Relaxed structures: NbMoCo

The Co and Mo atoms of NbMoCo were arranged in different patterns on the sites that they share. All patterns used one cell of 12 atoms with 8 of these sites, and the atoms and the lattice relaxed.

NbMoCo (Cm), I4mm order, relaxed in PBEsol:
{"group": "Cm", "cell": {"a": 3.794, "b": 3.788, "c": 6.226, "beta": 107.7}, "sites": [["Co", "2a", 0.1617, 0.5, 0.3234], ["Mo", "2a", 0.0179, 0, 0.0355], ["Nb", "2a", 0.3204, 0, 0.6411]]}

NbMoCo (P2/m), relaxed in PBEsol:
{"group": "P2/m", "cell": {"a": 4.048, "b": 3.642, "c": 6.161, "beta": 109.17}, "sites": [["Co", "2n", 0.1791, 0.5, 0.8584], ["Mo", "2m", 0.3181, 0, 0.1361], ["Nb", "1c", 0, 0, 0.5], ["Nb", "1h", 0.5, 0.5, 0.5]]}
